Crystal record: Ru3NiSi2 (Fmmm)

This crystal was modelled from Ir3NiSi2 (P-4m2) by rearranging the Ni and Ir atoms into a pattern of space group Fmmm, then replacing Ir by Ru.

Structure relaxed by PBEsol in the program VASP. Also run on that structure: TASK (VASP). Relaxed separately: the machine-learned potential PET-OMat-S.

Computing times, on virtual CPUs of a shared Intel Xeon server
Method | k-points | One run
PBEsol (VASP) | 6×6×6 | 2.9 min on 2 CPUs
r2SCAN (VASP) | 6×6×6 | 1.9 min on 16 CPUs
TASK (VASP) | 6×6×6 | 5 min on 4 CPUs
PET-OMat-S | n/a | under 1 s on 1 CPU
One run is the wall time to compute the 12-atom cell from scratch, at fixed geometry with those k-points, plus any analysis of its bands, orbitals and charges, which differs between methods.

The properties listed below are for a state with no moment on Ni. TASK is a meta-GGA for band gaps, whose exchange depends strongly on the kinetic energy density, with LDA correlation. The density of states is a broadened average over interpolated bands, and can be 20% or more from the value at the Fermi level itself.

Property | Method and value
Formation energy (eV/atom) | PBEsol gives −0.174, PET-OMat-S gives −0.187
Volume per atom (Å³) | PBEsol gives 13.91, PET-OMat-S gives 14.37
Bulk modulus (GPa) | PET-OMat-S gives 200
Density of states within 0.4 eV of E_F (states/eV per atom) | PBEsol gives 1.06, TASK gives 0.93

It has no band gap in PBEsol, and the states at the Fermi level are mainly Ru d.

At 0 K, PET-OMat-S finds no imaginary vibration at the zone centre.

The crystal is orthorhombic (Fmmm). Its primitive cell in POSCAR format:
Ru3NiSi2
1.0
-3.8724 3.8821 0
-3.8724 -3.8821 0
3.8724 0 5.5504
Si Ni Ru
4 2 6
Direct
0.3635 0.8827 0.2462
0.8827 0.3635 0.2462
0.1231 0.1231 0.7462
0.6231 0.6231 0.7462
0.9972 0.9972 0.9943
0.2491 0.2491 0.4981
0.5014 0.5014 0.0029
0.9985 0.4985 0.9969
0.4985 0.9985 0.9969
0.2478 0.7478 0.4955
0.7478 0.2478 0.4955
0.7448 0.7448 0.4896